Relaxed structures: CrAlB3

Films of CrAlB3 with (010) faces were cut to different thicknesses. Each has the bulk's composition, and bare surfaces. Indices refer to the conventional cell of the ordered crystal (Cm). The in-plane lattice was held at the bulk's, and all atoms relaxed.

The (010) surface of CrAlB3 (Cm), 4.4 Å film, relaxed in PBEsol (Quantum ESPRESSO) (doubtful):
15
Lattice="6.5323 -0.0002 0 -0.8962 4.6633 0 0 0 15.9396" pbc="T T F"
Al 5.25 1.036 6.233
Cr 3.189 2.265 6.6
B 4.772 3.511 6.551
B 0.966 1.796 6.895
B -0.201 2.959 7.009
B 3.791 0.859 7.97
B 2.065 1.094 7.97
Al 1.636 3.678 7.97
B 3.777 3.91 7.97
Cr -0.662 4.63 7.97
B -0.201 2.959 8.93
B 0.966 1.796 9.045
Cr 3.189 2.265 9.34
B 4.772 3.511 9.388
Al 5.25 1.036 9.707

The (010) surface of CrAlB3 (Cm), 5.9 Å film, relaxed in PBEsol (Quantum ESPRESSO) (doubtful):
20
Lattice="6.5323 -0.0002 0 -0.8962 4.6633 0 0 0 17.4094" pbc="T T F"
Al 5.281 1.119 6.317
B 4.808 3.458 6.545
Cr 3.092 2.237 6.613
B 1.01 1.791 6.699
B -0.1 3.021 6.695
B 3.697 0.818 7.871
B 3.778 3.886 7.899
Cr -0.629 4.554 7.932
B 1.952 1.151 7.988
Al 1.576 3.612 8.023
Al 5.29 1.28 9.386
B 4.771 3.483 9.421
B 0.96 1.554 9.51
Cr 3.085 2.222 9.477
B -0.017 3.149 9.539
B 3.615 0.689 10.714
B 3.829 4.123 10.71
Cr -0.622 4.568 10.796
B 1.99 1.127 10.864
Al 1.566 3.451 11.093

The (010) surface of CrAlB3 (Cm), 7.3 Å film, relaxed in PBEsol (Quantum ESPRESSO) (doubtful):
25
Lattice="6.5323 -0.0002 0 -0.8962 4.6633 0 0 0 18.8792" pbc="T T F"
Al 5.266 1.07 6.288
Cr 3.108 2.231 6.593
B 4.8 3.481 6.555
B 1.036 1.814 6.662
B -0.132 2.979 6.737
B 3.713 0.825 7.904
B 3.772 3.89 7.934
B 1.958 1.154 7.975
Al 1.587 3.619 7.973
Cr -0.64 4.56 7.965
Al 5.287 1.263 9.44
B 0.99 1.579 9.44
Cr 3.095 2.199 9.44
B -0.029 3.146 9.44
B 4.744 3.519 9.44
B 1.958 1.154 10.904
Al 1.587 3.619 10.906
B 3.772 3.89 10.945
Cr -0.64 4.56 10.914
B 3.713 0.825 10.975
B -0.132 2.979 12.142
B 1.036 1.814 12.217
Cr 3.108 2.231 12.286
B 4.8 3.481 12.324
Al 5.266 1.07 12.591

The (010) surface of CrAlB3 (Cm), 8.8 Å film, relaxed in PBEsol (Quantum ESPRESSO) (doubtful):
30
Lattice="6.5323 -0.0002 0 -0.8962 4.6633 0 0 0 20.3489" pbc="T T F"
Al 5.267 1.081 6.299
B 4.8 3.468 6.549
Cr 3.099 2.226 6.602
B 1.027 1.797 6.676
B -0.122 2.99 6.722
B 3.707 0.82 7.905
B 3.775 3.887 7.92
Cr -0.635 4.558 7.946
B 1.957 1.152 7.991
Al 1.582 3.615 7.98
Al 5.296 1.264 9.418
B 4.757 3.509 9.429
B 0.979 1.586 9.466
Cr 3.093 2.208 9.458
B -0.026 3.141 9.46
B 3.688 0.81 10.889
B 1.939 1.177 10.92
Al 1.582 3.595 10.931
B 3.797 3.918 10.883
Cr -0.621 4.54 10.891
Al 5.296 1.284 12.369
B 0.957 1.556 12.429
Cr 3.079 2.226 12.403
B -0.007 3.152 12.444
B 4.775 3.484 12.358
B 3.592 0.659 13.627
B 3.845 4.129 13.673
Cr -0.615 4.558 13.747
B 1.982 1.137 13.8
Al 1.552 3.413 14.05
